Relaxed structures: NaLaSn2O6

In NaLaSn2O6, every Sn atom was replaced by Ge, Hf or Pb. Each began in the structure of NaLaSn2O6, and the atoms and the lattice relaxed within its symmetry.

NaLaSn2O6 (I-42m), unstable to distortion according to a learned potential, relaxed in PBEsol (VASP):
{"group": "I-42m", "cell": {"a": 5.603, "c": 8.202}, "sites": [["La", "2a", 0, 0, 0], ["Na", "2b", 0, 0, 0.5], ["O", "4c", 0, 0.5, 0], ["O", "8i", 0.1825, 0.1825, 0.7601], ["Sn", "4d", 0, 0.5, 0.25]]}

NaLaSn2O6 (I-42m), unstable to distortion according to a learned potential, relaxed in WC (SIESTA):
{"group": "I-42m", "cell": {"a": 5.634, "c": 8.31}, "sites": [["La", "2a", 0, 0, 0], ["Na", "2b", 0, 0, 0.5], ["O", "4c", 0, 0.5, 0], ["O", "8i", 0.1776, 0.1776, 0.7591], ["Sn", "4d", 0, 0.5, 0.25]]}

NaLaGe2O6 (I-42m), relaxed in r2SCAN (VASP):
{"group": "I-42m", "cell": {"a": 5.287, "c": 7.623}, "sites": [["Ge", "4d", 0, 0.5, 0.25], ["La", "2a", 0, 0, 0], ["Na", "2b", 0, 0, 0.5], ["O", "4c", 0, 0.5, 0], ["O", "8i", 0.2116, 0.2116, 0.7467]]}

NaLaGe2O6 (I-42m), relaxed in WC (SIESTA):
{"group": "I-42m", "cell": {"a": 5.309, "c": 7.764}, "sites": [["Ge", "4d", 0, 0.5, 0.25], ["La", "2a", 0, 0, 0], ["Na", "2b", 0, 0, 0.5], ["O", "4c", 0, 0.5, 0], ["O", "8i", 0.2007, 0.2007, 0.7461]]}

NaLaHf2O6 (I-42m), unstable to distortion according to a learned potential, relaxed in PBEsol (VASP):
{"group": "I-42m", "cell": {"a": 5.633, "c": 8.236}, "sites": [["Hf", "4d", 0, 0.5, 0.25], ["La", "2a", 0, 0, 0], ["Na", "2b", 0, 0, 0.5], ["O", "4c", 0, 0.5, 0], ["O", "8i", 0.1843, 0.1843, 0.7648]]}

NaLaHf2O6 (I-42m), unstable to distortion according to a learned potential, relaxed in WC (SIESTA):
{"group": "I-42m", "cell": {"a": 5.652, "c": 8.261}, "sites": [["Hf", "4d", 0, 0.5, 0.25], ["La", "2a", 0, 0, 0], ["Na", "2b", 0, 0, 0.5], ["O", "4c", 0, 0.5, 0], ["O", "8i", 0.1848, 0.1848, 0.764]]}

NaLaPb2O6 (I-42m), unstable to distortion according to a learned potential, relaxed in WC (SIESTA):
{"group": "I-42m", "cell": {"a": 5.828, "c": 8.73}, "sites": [["La", "2a", 0, 0, 0], ["Na", "2b", 0, 0, 0.5], ["O", "4c", 0, 0.5, 0], ["O", "8i", 0.163, 0.163, 0.7668], ["Pb", "4d", 0, 0.5, 0.25]]}

NaLaGe2O6 (I-42m), held on the lattice of NaLaSn2O6, relaxed in PBEsol (VASP):
{"group": "I-42m", "cell": {"a": 5.603, "c": 8.202}, "sites": [["Ge", "4d", 0, 0.5, 0.25], ["La", "2a", 0, 0, 0], ["Na", "2b", 0, 0, 0.5], ["O", "4c", 0, 0.5, 0], ["O", "8i", 0.2046, 0.2046, 0.7575]]}

NaLaGe2O6 (I-42m), held on the lattice of NaLaSn2O6, relaxed in r2SCAN (VASP):
{"group": "I-42m", "cell": {"a": 5.612, "c": 8.184}, "sites": [["Ge", "4d", 0, 0.5, 0.25], ["La", "2a", 0, 0, 0], ["Na", "2b", 0, 0, 0.5], ["O", "4c", 0, 0.5, 0], ["O", "8i", 0.2091, 0.2091, 0.7556]]}

NaLaGe2O6 (I-42m), held on the lattice of NaLaSn2O6, relaxed in WC (SIESTA):
{"group": "I-42m", "cell": {"a": 5.634, "c": 8.31}, "sites": [["Ge", "4d", 0, 0.5, 0.25], ["La", "2a", 0, 0, 0], ["Na", "2b", 0, 0, 0.5], ["O", "4c", 0, 0.5, 0], ["O", "8i", 0.1994, 0.1994, 0.7571]]}
